Relaxed structures: HfZr12Al3

One point defect at a time was put into HfZr12Al3: Hf-on-Al antisite (site 1 of 2); Al vacancy (site 2 of 2). The perfect cell has 32 atoms. Its lattice was held, and the atoms relaxed.

HfZr12Al3 (P4/mmm), relaxed in r2SCAN+D3(BJ)-ATM:
{"group": "P4/mmm", "cell": {"a": 4.397, "c": 17.651}, "sites": [["Al", "1b", 0, 0, 0.5], ["Al", "2g", 0, 0, 0.254], ["Hf", "1a", 0, 0, 0], ["Zr", "1c", 0.5, 0.5, 0], ["Zr", "1d", 0.5, 0.5, 0.5], ["Zr", "2h", 0.5, 0.5, 0.2561], ["Zr", "4i", 0, 0.5, 0.1305], ["Zr", "4i", 0, 0.5, 0.3776]]}

A neutral Hf-on-Al antisite (site 1 of 2) in HfZr12Al3 (P4/mmm), 32-atom cell, relaxed in r2SCAN:
{"group": "I4/mmm", "cell": {"a": 6.245, "c": 35.417}, "sites": [["Al", "2a", 0, 0, 0], ["Al", "4e", 0, 0, 0.1243], ["Al", "4e", 0, 0, 0.377], ["Hf", "2b", 0, 0, 0.5], ["Hf", "4e", 0, 0, 0.25], ["Zr", "4c", 0, 0.5, 0], ["Zr", "4d", 0, 0.5, 0.25], ["Zr", "8g", 0, 0.5, 0.1234], ["Zr", "16m", 0.2465, 0.2465, 0.0624], ["Zr", "16m", 0.2499, 0.2499, 0.3148]]}

A neutral Hf-on-Al antisite (site 1 of 2) in HfZr12Al3 (P4/mmm), 32-atom cell, relaxed in PBEsol:
{"group": "I4/mmm", "cell": {"a": 6.149, "c": 35.179}, "sites": [["Al", "2a", 0, 0, 0], ["Al", "4e", 0, 0, 0.1242], ["Al", "4e", 0, 0, 0.3769], ["Hf", "2b", 0, 0, 0.5], ["Hf", "4e", 0, 0, 0.25], ["Zr", "4c", 0, 0.5, 0], ["Zr", "4d", 0, 0.5, 0.25], ["Zr", "8g", 0, 0.5, 0.1238], ["Zr", "16m", 0.2466, 0.2466, 0.0624], ["Zr", "16m", 0.2499, 0.2499, 0.3147]]}

A neutral Hf-on-Al antisite (site 1 of 2) in HfZr12Al3 (P4/mmm), 32-atom cell, relaxed in r2SCAN+D3(BJ)-ATM:
{"group": "I4/mmm", "cell": {"a": 6.218, "c": 35.303}, "sites": [["Al", "2a", 0, 0, 0], ["Al", "4e", 0, 0, 0.1243], ["Al", "4e", 0, 0, 0.377], ["Hf", "2b", 0, 0, 0.5], ["Hf", "4e", 0, 0, 0.25], ["Zr", "4c", 0, 0.5, 0], ["Zr", "4d", 0, 0.5, 0.25], ["Zr", "8g", 0, 0.5, 0.1234], ["Zr", "16m", 0.2464, 0.2464, 0.0624], ["Zr", "16m", 0.2498, 0.2498, 0.3148]]}

A neutral Al vacancy (site 2 of 2) in HfZr12Al3 (P4/mmm), 32-atom cell, relaxed in r2SCAN:
{"group": "I4mm", "cell": {"a": 6.245, "c": 35.417}, "sites": [["Al", "2a", 0, 0, 0.127], ["Al", "2a", 0, 0, 0.2507], ["Al", "2a", 0, 0, 0.3726], ["Al", "2a", 0, 0, 0.6269], ["Al", "2a", 0, 0, 0.7511], ["Hf", "2a", 0, 0, 0.4995], ["Hf", "2a", 0, 0, 0.999], ["Zr", "4b", 0, 0.5, 0.1279], ["Zr", "4b", 0, 0.5, 0.2502], ["Zr", "4b", 0, 0.5, 0.3715], ["Zr", "4b", 0, 0.5, 0.4998], ["Zr", "8c", 0.2481, 0.2481, 0.3113], ["Zr", "8c", 0.2493, 0.2493, 0.4352], ["Zr", "8c", 0.2495, 0.2495, 0.5649], ["Zr", "8c", 0.25, 0.25, 0.1889]]}

A neutral Al vacancy (site 2 of 2) in HfZr12Al3 (P4/mmm), 32-atom cell, relaxed in PBEsol:
{"group": "I4mm", "cell": {"a": 6.149, "c": 35.179}, "sites": [["Al", "2a", 0, 0, 0.1269], ["Al", "2a", 0, 0, 0.2511], ["Al", "2a", 0, 0, 0.3728], ["Al", "2a", 0, 0, 0.6267], ["Al", "2a", 0, 0, 0.7512], ["Hf", "2a", 0, 0, 0.4994], ["Hf", "2a", 0, 0, 0.9987], ["Zr", "4b", 0, 0.5, 0.1274], ["Zr", "4b", 0, 0.5, 0.2504], ["Zr", "4b", 0, 0.5, 0.3721], ["Zr", "4b", 0, 0.5, 0.4996], ["Zr", "8c", 0.2493, 0.2493, 0.3117], ["Zr", "8c", 0.2499, 0.2499, 0.189], ["Zr", "8c", 0.2499, 0.2499, 0.9347], ["Zr", "8c", 0.25, 0.25, 0.0649]]}

A neutral Al vacancy (site 2 of 2) in HfZr12Al3 (P4/mmm), 32-atom cell, relaxed in r2SCAN+D3(BJ)-ATM:
{"group": "I4mm", "cell": {"a": 6.218, "c": 35.303}, "sites": [["Al", "2a", 0, 0, 0.127], ["Al", "2a", 0, 0, 0.2508], ["Al", "2a", 0, 0, 0.3726], ["Al", "2a", 0, 0, 0.6269], ["Al", "2a", 0, 0, 0.7511], ["Hf", "2a", 0, 0, 0.4995], ["Hf", "2a", 0, 0, 0.9989], ["Zr", "4b", 0, 0.5, 0.1279], ["Zr", "4b", 0, 0.5, 0.2503], ["Zr", "4b", 0, 0.5, 0.3715], ["Zr", "4b", 0, 0.5, 0.4997], ["Zr", "8c", 0.2486, 0.2486, 0.3114], ["Zr", "8c", 0.2495, 0.2495, 0.4351], ["Zr", "8c", 0.2496, 0.2496, 0.565], ["Zr", "8c", 0.2499, 0.2499, 0.1889]]}
